Tetragonal CuZnHgBS4 from first principles

CuZnHgBS4 was derived from CuHg2BSe4 (I-4) by replacing 50% of the Hg by Zn in an ordered pattern, then replacing Se by S.

The geometry is from HSE06 (VASP, 520 eV cutoff) under symmetry constraints. Values from r2SCAN (VASP) and the machine-learned potential PET-OMAD-S follow a separate relaxation.

Computing times, on virtual CPUs of a shared Intel Xeon server
Method | k-points | One run
HSE06 (VASP) | 3×3×3 | 5.7 min on 4 CPUs
r2SCAN (VASP) | 7×7×7 | 3.5 min on 6 CPUs
mBJ (VASP) | 7×7×7 | 30 min on 1 CPU
PBE0 (VASP) | 3×3×3 | 6.2 min on 4 CPUs
PET-OMAD-S | n/a | under 1 s on 1 CPU
One run is the wall time to compute the 8-atom cell from scratch, at fixed geometry with those k-points, plus any analysis of its bands, orbitals and charges, which differs between methods. Semilocal runs correct the energies, forces and stresses of HSE06 (VASP) and PBE0 (VASP) for a coarse k-mesh, and a single run's time leaves them out.

Spin-orbit coupling is left out of the properties listed below, though the crystal holds Hg. The formation energy's elemental references include the S8 molecule. The HSE06 k-mesh is coarse, which can put its gap about 0.05 eV off.

Property | HSE06 | r2SCAN | PET-OMAD-S
Band gap (eV) | 1.93 | 0.96 | n/a
Formation energy (eV/atom) | −0.501 | −0.513 | −0.455
Volume per atom (Å³) | 18.01 | 17.85 | 17.41
Bulk modulus (GPa) | n/a | n/a | 87

In HSE06 the gap is direct; the valence edge is mainly S p and Cu d; the conduction edge is mainly Hg s and S s. PBE0 typically makes a semiconductor's gap 0.5 eV too wide. The hybrid PBE0 in the program VASP disagrees on the band gap, giving 2.60 eV.

At 0 K, PET-OMAD-S finds no imaginary vibration in a supercell of 64 atoms.

The crystal is tetragonal (I-4). Its primitive cell in JSON:
{"lattice_angstrom": [[2.6885, 4.9824, 2.6887], [-2.6885, 4.9824, -2.6887], [-2.6887, -4.9824, 2.6885]], "species": ["B", "Cu", "S", "S", "S", "S", "Zn", "Hg"], "fractional": [[0.25, 0.75, 0.5], [0.0, 0.0, 0.0], [0.5722, 0.6709, 0.5046], [0.3291, 0.8336, 0.9013], [0.1664, 0.0677, 0.4954], [0.9323, 0.4278, 0.0987], [0.5, 0.5, 0.0], [0.75, 0.25, 0.5]]}